Crystal record: AlIn5Ga2N6As2 (Imm2)

AlIn5Ga2N6As2 was modelled from In3GaP3As (Amm2; itself made from In4P3As by substitution) by replacing P by N, then replacing 16.7% of the In by Al in an ordered pattern.

PBEsol: plane-wave DFT (VASP), gave the structure
PET-OMat-S: machine-learned potential, relaxed for itself

Computing times, on virtual CPUs of a shared server
Method | k-points | One run
PBEsol (VASP) | 5×5×5 | 2.7 min on 6 CPUs
r2SCAN+rVV10 (VASP) | 5×5×5 | 7 min on 8 CPUs
PET-OMat-S | n/a | under 1 s on 1 CPU
One run is the wall time to compute the 16-atom cell from scratch, at fixed geometry with those k-points, plus any analysis of its bands, orbitals and charges, which differs between methods.

Orthorhombic, Imm2 (No. 44), with a = 7.117 Å, b = 7.175 Å, c = 10.273 Å
N 4c (0.237, 0, 0.3797), 4c (0.247, 0, 0.8898), 4d (0, 0.230, 0.1127)
Ga 2a (0, 0, 0.4714), 2b (0, 1/2, 0.4742)
As 4d (0, 0.248, 0.6158)
Al 2a (0, 0, 0.0056)
In 2b (0, 1/2, 0.0013), 8e (0.225, 0.251, 0.2628)

Al has 4 N at 1.98 to 2.13 Å; Ga has 2 As at 2.32 and 2 N at 1.93 to 2.00 Å.

Formation energy (eV/atom): PBEsol gives −0.101, PET-OMat-S gives −0.061
Volume per atom (Å³): PBEsol gives 16.39, PET-OMat-S gives 17.01
Bulk modulus (GPa): PET-OMat-S gives 99

It has no band gap in PBEsol.

At 0 K, PET-OMat-S finds no imaginary vibration at the zone centre. Its PBEsol energy of mixing from In3GaN3As and Al3GaN3As in the Amm2 structure is +39 meV/atom.